Relaxed structures: ScAlN2

Films of ScAlN2 with (11-20) faces were cut to different thicknesses. Each has the bulk's composition, and bare surfaces. Indices refer to the conventional cell of the ordered crystal (R-3m). On the cubic axes of the simpler crystal in which Sc and Al aren't told apart, (11-20) is of the type {110}. The in-plane lattice was held at the bulk's, and all atoms relaxed.

The (11-20) surface of ScAlN2 (R-3m), 4.6 Å film, relaxed in PBE (VASP):
12
Lattice="5.2472 0 0 -1.7815 4.987 0 0 0 16.0574" pbc="T T F"
Sc 2.624 0 6.461
N 0.639 1.317 6.54
N 2.827 3.67 6.54
Al -0.891 2.493 6.719
Al 0 0 8.029
N 3.482 1.15 8.029
Sc 1.733 2.493 8.029
N -0.016 3.837 8.029
Al -0.891 2.493 9.339
N 0.639 1.317 9.517
N 2.827 3.67 9.517
Sc 2.624 0 9.597

The (11-20) surface of ScAlN2 (R-3m), 6.1 Å film, relaxed in PBE (VASP):
16
Lattice="5.2472 0 0 -1.7815 4.987 0 0 0 17.5862" pbc="T T F"
Sc 2.624 0 6.42
N 0.705 1.351 6.508
N 2.761 3.636 6.508
Al -0.891 2.493 6.848
Al 0 0 7.609
N 3.535 1.128 7.885
Sc 1.733 2.493 7.942
N -0.069 3.859 7.885
Sc 2.624 0 9.644
N 0.821 1.366 9.702
N 2.644 3.621 9.702
Al -0.891 2.493 9.978
Al 0 0 10.738
N 3.652 1.143 11.078
N -0.186 3.844 11.078
Sc 1.733 2.493 11.166

The (11-20) surface of ScAlN2 (R-3m), 7.6 Å film, relaxed in PBE (VASP):
20
Lattice="5.2472 0 0 -1.7815 4.987 0 0 0 19.1149" pbc="T T F"
Sc 2.624 0 6.461
N 0.683 1.298 6.546
N 2.783 3.689 6.546
Al -0.891 2.493 6.784
Al 0 0 7.931
Sc 1.733 2.493 7.938
N 3.519 1.199 7.973
N -0.053 3.788 7.973
Sc 2.624 0 9.557
N 0.707 1.236 9.557
Al -0.891 2.493 9.557
N 2.758 3.751 9.557
N 3.519 1.199 11.142
N -0.053 3.788 11.142
Al 0 0 11.184
Sc 1.733 2.493 11.177
Al -0.891 2.493 12.331
N 0.683 1.298 12.569
N 2.783 3.689 12.569
Sc 2.624 0 12.654

The (11-20) surface of ScAlN2 (R-3m), 9.2 Å film, relaxed in PBE (VASP):
24
Lattice="5.2472 0 0 -1.7815 4.987 0 0 0 20.6436" pbc="T T F"
Sc 2.624 0 6.438
N 0.684 1.31 6.534
N 2.782 3.677 6.534
Al -0.891 2.493 6.813
Al 0 0 7.829
N 3.516 1.174 7.927
Sc 1.733 2.493 7.903
N -0.05 3.813 7.927
Sc 2.624 0 9.56
N 0.752 1.25 9.578
N 2.713 3.737 9.578
Al -0.891 2.493 9.737
Al 0 0 10.907
N 3.604 1.244 11.066
Sc 1.733 2.493 11.084
N -0.138 3.743 11.066
Sc 2.624 0 12.741
N 0.841 1.32 12.717
N 2.625 3.667 12.717
Al -0.891 2.493 12.815
Al 0 0 13.83
N 3.672 1.184 14.11
N -0.207 3.803 14.11
Sc 1.733 2.493 14.205
